Relaxed structures: HgZnSe2

The Zn and Hg atoms of HgZnSe2 were arranged in different patterns on the sites that they share. All patterns used one cell of 16 atoms with 8 of these sites, and the atoms and the lattice relaxed.

HgZnSe2 (P3m1), P3m1 order with 25% unlike pairs, relaxed in PBE (VASP):
{"group": "P3m1", "cell": {"a": 4.231, "c": 13.99}, "sites": [["Hg", "1b", "1/3", "2/3", 0.7439], ["Hg", "1c", "2/3", "1/3", 0.013], ["Se", "1a", 0, 0, 0.4371], ["Se", "1b", "1/3", "2/3", 0.9351], ["Se", "1c", "2/3", "1/3", 0.205], ["Se", "1c", "2/3", "1/3", 0.667], ["Zn", "1a", 0, 0, 0.2589], ["Zn", "1c", "2/3", "1/3", 0.4901]]}

HgZnSe2 (P63mc), P3m1 order with 50% unlike pairs, relaxed in PBE (VASP):
{"group": "P6_3mc", "cell": {"a": 4.228, "c": 13.994}, "sites": [["Hg", "2a", 0, 0, 0.4956], ["Se", "2a", 0, 0, 0.3043], ["Se", "2b", "1/3", "2/3", 0.5738], ["Zn", "2b", "1/3", "2/3", 0.7513]]}

HgZnSe2 (P3m1), P3m1 order with 38% unlike pairs, relaxed in PBE (VASP):
{"group": "P3m1", "cell": {"a": 4.23, "c": 27.963}, "sites": [["Hg", "1a", 0, 0, 0.8704], ["Hg", "1b", "1/3", "2/3", 0.1202], ["Hg", "1b", "1/3", "2/3", 0.621], ["Hg", "1c", "2/3", "1/3", 0.2551], ["Se", "1a", 0, 0, 0.2938], ["Se", "1a", 0, 0, 0.7745], ["Se", "1b", "1/3", "2/3", 0.0242], ["Se", "1b", "1/3", "2/3", 0.525], ["Se", "1c", "2/3", "1/3", 0.1597], ["Se", "1c", "2/3", "1/3", 0.4095], ["Se", "1c", "2/3", "1/3", 0.6598], ["Se", "1c", "2/3", "1/3", 0.9094], ["Zn", "1a", 0, 0, 0.3828], ["Zn", "1c", "2/3", "1/3", 0.4984], ["Zn", "1c", "2/3", "1/3", 0.7483], ["Zn", "1c", "2/3", "1/3", 0.9978]]}

HgZnSe2 (P3m1), P3m1 order with 12% unlike pairs, relaxed in PBE (VASP):
{"group": "P3m1", "cell": {"a": 4.227, "c": 28.027}, "sites": [["Hg", "1a", 0, 0, 0.8779], ["Hg", "1b", "1/3", "2/3", 0.6089], ["Hg", "1c", "2/3", "1/3", 0.0121], ["Hg", "1c", "2/3", "1/3", 0.7434], ["Se", "1a", 0, 0, 0.2816], ["Se", "1a", 0, 0, 0.7824], ["Se", "1b", "1/3", "2/3", 0.0508], ["Se", "1b", "1/3", "2/3", 0.513], ["Se", "1c", "2/3", "1/3", 0.1662], ["Se", "1c", "2/3", "1/3", 0.3977], ["Se", "1c", "2/3", "1/3", 0.6482], ["Se", "1c", "2/3", "1/3", 0.9169], ["Zn", "1a", 0, 0, 0.3704], ["Zn", "1b", "1/3", "2/3", 0.1395], ["Zn", "1c", "2/3", "1/3", 0.2547], ["Zn", "1c", "2/3", "1/3", 0.4863]]}
